Relaxed structures: In4GaAs4Sb

One point defect at a time was put into In4GaAs4Sb: As vacancy (site 1 of 4); As vacancy (site 2 of 4). The perfect cell has 30 atoms. Its lattice was held, and the atoms relaxed.

A neutral As vacancy (site 1 of 4) in In4GaAs4Sb (Cm), 30-atom cell, relaxed in r2SCAN:
29
Lattice="7.147 -6.4785 0.0063 7.147 6.4785 0.0063 -5.1898 0 9.2238" pbc="T T T"
In 9.646 -2.11 0.461
In 9.646 2.11 0.461
In 2.995 0 0.658
In 13.25 0 1.02
As 10.543 0 1.8
As 3.149 -2.248 1.951
As 3.149 2.248 1.951
In 5.809 -2.221 2.194
In 5.809 2.221 2.194
Sb 6.408 -4.614 3.486
Sb 6.408 4.614 3.486
Sb 6.547 0 3.697
In 9.321 0 4.239
In 1.92 -2.185 4.353
In 1.92 2.185 4.353
As 2.608 0 5.729
As 2.518 -4.36 5.838
As 2.518 4.36 5.838
In 5.166 -4.344 6.059
In 5.166 4.344 6.059
In 5.232 0 6.187
As 5.946 -2.208 7.471
As -1.176 0 7.456
As 5.946 2.208 7.471
Ga 1.303 0 7.825
Ga 1.223 -4.291 8.038
Ga 1.223 4.291 8.038
As 1.859 -2.107 9.084
As 1.859 2.107 9.084

A neutral As vacancy (site 1 of 4) in In4GaAs4Sb (Cm), 30-atom cell, relaxed in PBEsol:
29
Lattice="7.119 -6.4584 0.0041 7.119 6.4584 0.0041 -5.1722 0 9.1839" pbc="T T T"
In 9.616 -2.09 0.464
In 9.616 2.09 0.464
In 2.952 0 0.671
In 13.251 0 0.888
As 10.565 0 1.795
As 3.126 -2.252 1.956
As 3.126 2.252 1.956
In 5.778 -2.226 2.187
In 5.778 2.226 2.187
Sb 6.355 -4.658 3.448
Sb 6.355 4.658 3.448
Sb 6.537 0 3.676
In 9.309 0 4.213
In 1.885 -2.175 4.339
In 1.885 2.175 4.339
As 2.597 0 5.702
As 2.496 -4.343 5.812
As 2.496 4.343 5.812
In 5.138 -4.336 6.031
In 5.138 4.336 6.031
In 5.217 0 6.16
As 5.925 -2.205 7.435
As -1.184 0 7.435
As 5.925 2.205 7.435
Ga 1.291 0 7.795
Ga 1.226 -4.288 8.021
Ga 1.226 4.288 8.021
As 1.852 -2.099 9.053
As 1.852 2.099 9.053

A neutral As vacancy (site 2 of 4) in In4GaAs4Sb (Cm), 30-atom cell, relaxed in r2SCAN:
29
Lattice="7.147 -6.4785 0.0063 7.147 6.4785 0.0063 -5.1898 0 9.2238" pbc="T T T"
In 9.724 -2.15 0.417
In 9.724 2.15 0.417
In 2.525 0 0.519
As 3.215 -2.192 1.86
As 10.315 0 1.855
As 3.215 2.192 1.86
In 5.856 -2.215 2.083
In 5.856 2.215 2.083
In 12.95 0 2.162
Sb 6.448 0 3.649
Sb 6.705 -4.354 3.731
Sb 6.705 4.354 3.731
In 9.183 0 4.247
In 2.369 -1.984 4.427
In 2.369 1.984 4.427
As 2.639 -4.348 5.693
As 2.639 4.348 5.693
In 4.568 0 5.786
In 5.255 -4.278 6.157
In 5.255 4.278 6.157
As 5.861 -2.001 7.343
As 5.861 2.001 7.343
As -1.212 0 7.494
Ga 1.207 -4.419 7.715
Ga 1.207 4.419 7.715
Ga 1.066 0 8.273
As 1.915 -2.221 8.949
As 1.915 2.221 8.949
As 9.023 0 9.039

A neutral As vacancy (site 2 of 4) in In4GaAs4Sb (Cm), 30-atom cell, relaxed in PBEsol:
29
Lattice="7.119 -6.4584 0.0041 7.119 6.4584 0.0041 -5.1722 0 9.1839" pbc="T T T"
In 9.685 -2.15 0.416
In 9.685 2.15 0.416
In 2.522 0 0.514
As 10.267 0 1.844
As 3.198 -2.181 1.864
As 3.198 2.181 1.864
In 5.832 -2.203 2.063
In 5.832 2.203 2.063
In 12.895 0 2.155
Sb 6.412 0 3.641
Sb 6.691 -4.336 3.708
Sb 6.691 4.336 3.708
In 9.142 0 4.228
In 2.365 -1.947 4.426
In 2.365 1.947 4.426
As 2.624 -4.325 5.658
As 2.624 4.325 5.658
In 4.539 0 5.776
In 5.231 -4.262 6.119
In 5.231 4.262 6.119
As 5.828 -1.988 7.304
As 5.828 1.988 7.304
As -1.214 0 7.451
Ga 1.2 -4.41 7.68
Ga 1.2 4.41 7.68
Ga 1.073 0 8.216
As 1.909 -2.224 8.902
As 1.909 2.224 8.902
As 8.987 0 9
